Computed properties of Ca4Sn2SeS7 (Pm)

Ca4Sn2SeS7 was derived from Ca2SnS4 (Pbam) by replacing 12.5% of the S by Se in an ordered pattern.

We optimised the atoms and lattice with plane-wave HSE06, keeping the symmetry. For comparison we relaxed it with r2SCAN and the machine-learned potential SevenNet-0.

Computing times, on virtual CPUs of a shared AMD EPYC server
Method | k-points | One run
HSE06 | 2×1×3 | 63 s on 1 CPU
r2SCAN | 4×2×6 | 89 s on 1 CPU
SevenNet-0 | n/a | under 1 s on 1 CPU
One run is the wall time to compute the 14-atom cell from scratch, at fixed geometry with those k-points, plus any analysis of its bands, orbitals and charges, which differs between methods. Semilocal runs correct the energies, forces and stresses of HSE06 for a coarse k-mesh, and a single run's time leaves them out.

The formation energy's elemental references include the S8 molecule. The HSE06 k-mesh is coarse, which can put its gap about 0.1 eV off.

Monoclinic, Pm (No. 6), with a = 7.137 Å, b = 3.962 Å, c = 11.499 Å, β = 90.0°
Se 1a (0.759, 0, 0.0510)
S 1a (0.237, 0, 0.9501), 1a (0.266, 0, 0.4501), 1a (0.732, 0, 0.5511), 1b (0.881, 1/2, 0.7948), 1b (0.122, 1/2, 0.2034), 1b (0.376, 1/2, 0.7016), 1b (0.623, 1/2, 0.2999)
Ca 1a (0.905, 0, 0.3168), 1a (0.095, 0, 0.6837), 1a (0.398, 0, 0.1922), 1a (0.598, 0, 0.8075)
Sn 1b (0.008, 1/2, 0.9976), 1b (0.500, 1/2, 0.5005)

Band gap (eV): HSE06 gives 1.57, r2SCAN gives 0.98
Formation energy (eV/atom): HSE06 gives −1.487, r2SCAN gives −1.604, SevenNet-0 gives −1.365
Volume per atom (Å³): HSE06 gives 23.22, r2SCAN gives 23.28, SevenNet-0 gives 23.73
Bulk modulus (GPa): SevenNet-0 gives 45
Harmonic-mean electron mass (m_e): r2SCAN gives 0.343

In HSE06 the gap is indirect. PBEsol in a DFT program disagrees on the band gap, giving 0.53 eV.

At 0 K, HSE06 finds no imaginary vibration at the zone centre. Its HSE06 energy of mixing from Ca2SnS4 and Ca2SnSe4 in the Pbam structure is −4 meV/atom.